Relaxed structures: InAlSbBi

Films of InAlSbBi with (11-20) faces were cut to different thicknesses. Each has the bulk's composition, and bare surfaces. Indices refer to the conventional cell of the ordered crystal (R3m). The in-plane lattice was held at the bulk's, and all atoms relaxed.

The (11-20) surface of InAlSbBi (R3m), 4.6 Å film, relaxed in PBE (VASP):
8
Lattice="7.9953 0 0 -2.6743 7.5494 0 0 0 15.312" pbc="T T F"
Sb 6.359 1.022 6.163
Bi 1.215 4.931 6.196
In -1.159 3.589 7.344
Al 1.559 7.445 7.351
Al 2.896 3.67 7.961
In -2.496 7.363 7.968
Bi 2.552 1.156 9.116
Sb 5.022 4.797 9.149

The (11-20) surface of InAlSbBi (R3m), 6.9 Å film, relaxed in PBE (VASP):
12
Lattice="7.9953 0 0 -2.6743 7.5494 0 0 0 17.6241" pbc="T T F"
Sb 6.581 0.848 6.198
Bi 1.482 4.762 6.264
In -1.147 3.603 6.922
Al 1.573 7.419 7.074
In 7.659 0.134 8.812
Bi 2.506 1.175 8.812
Al 2.413 4.045 8.812
Sb 5.036 4.79 8.812
Al 1.573 7.419 10.55
In -1.147 3.603 10.702
Sb 6.581 0.848 11.426
Bi 1.482 4.762 11.36

The (11-20) surface of InAlSbBi (R3m), 9.2 Å film, relaxed in PBE (VASP):
16
Lattice="7.9953 0 0 -2.6743 7.5494 0 0 0 19.9361" pbc="T T F"
Sb 6.572 0.866 6.129
Bi 1.468 4.76 6.246
In -1.097 3.553 7.065
Al 1.645 7.383 7.15
In 7.806 0.068 8.61
Al 2.528 3.931 8.692
Bi 2.596 1.105 8.901
Sb 5.101 4.758 8.92
Sb 6.439 0.983 11.016
Bi 1.259 4.879 11.035
Al 3.865 0.156 11.244
In 6.469 3.843 11.326
Al 2.982 3.608 12.786
In -2.435 7.328 12.871
Bi 2.805 0.985 13.69
Sb 5.235 4.641 13.807
